Relaxed structures: Sn2Si4C3Ge3

One point defect at a time was put into Sn2Si4C3Ge3: Sn-on-Si antisite (site 1 of 4); Si vacancy (site 2 of 4); Sn vacancy (4-fold site). The perfect cell has 36 atoms. Its lattice was held, and the atoms relaxed.

Sn2Si4C3Ge3 (P3m1), relaxed in PBEsol (GPAW):
{"group": "P3m1", "cell": {"a": 3.638, "c": 18.268}, "sites": [["C", "1a", 0, 0, 0.1762], ["C", "1a", 0, 0, 0.8347], ["C", "1b", "1/3", "2/3", 0.3348], ["Ge", "1a", 0, 0, 0.4934], ["Ge", "1b", "1/3", "2/3", 0.676], ["Ge", "1b", "1/3", "2/3", 0.9933], ["Si", "1a", 0, 0, 0.6233], ["Si", "1a", 0, 0, 0.9397], ["Si", "1b", "1/3", "2/3", 0.4389], ["Si", "1b", "1/3", "2/3", 0.8074], ["Sn", "1a", 0, 0, 0.2956], ["Sn", "1b", "1/3", "2/3", 0.1368]]}

A neutral Sn-on-Si antisite (site 1 of 4) in Sn2Si4C3Ge3 (P3m1), 36-atom cell, relaxed in PBEsol (GPAW):
{"group": "P31m", "cell": {"a": 6.301, "c": 18.268}, "sites": [["C", "1a", 0, 0, 0.1652], ["C", "1a", 0, 0, 0.8239], ["C", "2b", "1/3", "2/3", 0.1623], ["C", "2b", "1/3", "2/3", 0.8252], ["C", "3c", 0, 0.6642, 0.6674], ["Ge", "1a", 0, 0, 0.5152], ["Ge", "2b", "1/3", "2/3", 0.5081], ["Ge", "3c", 0, 0.6409, 0.3194], ["Ge", "3c", 0, 0.6686, 0.0058], ["Si", "1a", 0, 0, 0.0604], ["Si", "2b", "1/3", "2/3", 0.0578], ["Si", "2b", "1/3", "2/3", 0.3783], ["Si", "3c", 0, 0.6622, 0.1893], ["Si", "3c", 0, 0.6632, 0.5636], ["Sn", "1a", 0, 0, 0.377], ["Sn", "1a", 0, 0, 0.7049], ["Sn", "2b", "1/3", "2/3", 0.7064], ["Sn", "3c", 0, 0.6676, 0.8634]]}

A neutral Si vacancy (site 2 of 4) in Sn2Si4C3Ge3 (P3m1), 36-atom cell, relaxed in PBEsol (GPAW):
{"group": "P31m", "cell": {"a": 6.301, "c": 18.268}, "sites": [["C", "1a", 0, 0, 0.6649], ["C", "2b", "1/3", "2/3", 0.6626], ["C", "3c", 0, 0.3325, 0.1652], ["C", "3c", 0, 0.3366, 0.8219], ["Ge", "1a", 0, 0, 0.0027], ["Ge", "1a", 0, 0, 0.3228], ["Ge", "2b", "1/3", "2/3", 0.0044], ["Ge", "2b", "1/3", "2/3", 0.328], ["Ge", "3c", 0, 0.263, 0.513], ["Si", "1a", 0, 0, 0.1934], ["Si", "2b", "1/3", "2/3", 0.1955], ["Si", "2b", "1/3", "2/3", 0.5596], ["Si", "3c", 0, 0.3284, 0.3823], ["Si", "3c", 0, 0.3326, 0.0603], ["Sn", "1a", 0, 0, 0.8564], ["Sn", "2b", "1/3", "2/3", 0.8597], ["Sn", "3c", 0, 0.3266, 0.7003]]}

A neutral Sn vacancy (4-fold site) in Sn2Si4C3Ge3 (P3m1), 36-atom cell, relaxed in PBEsol (GPAW):
{"group": "P31m", "cell": {"a": 6.301, "c": 18.268}, "sites": [["C", "1a", 0, 0, 0.164], ["C", "1a", 0, 0, 0.8297], ["C", "2b", "1/3", "2/3", 0.1664], ["C", "2b", "1/3", "2/3", 0.8245], ["C", "3c", 0, 0.6204, 0.6628], ["Ge", "1a", 0, 0, 0.5127], ["Ge", "2b", "1/3", "2/3", 0.5039], ["Ge", "3c", 0, 0.6633, 0.0038], ["Ge", "3c", 0, 0.6717, 0.3242], ["Si", "1a", 0, 0, 0.059], ["Si", "1a", 0, 0, 0.3818], ["Si", "2b", "1/3", "2/3", 0.062], ["Si", "2b", "1/3", "2/3", 0.3752], ["Si", "3c", 0, 0.6569, 0.5663], ["Si", "3c", 0, 0.6686, 0.1933], ["Sn", "2b", "1/3", "2/3", 0.7055], ["Sn", "3c", 0, 0.672, 0.8575]]}
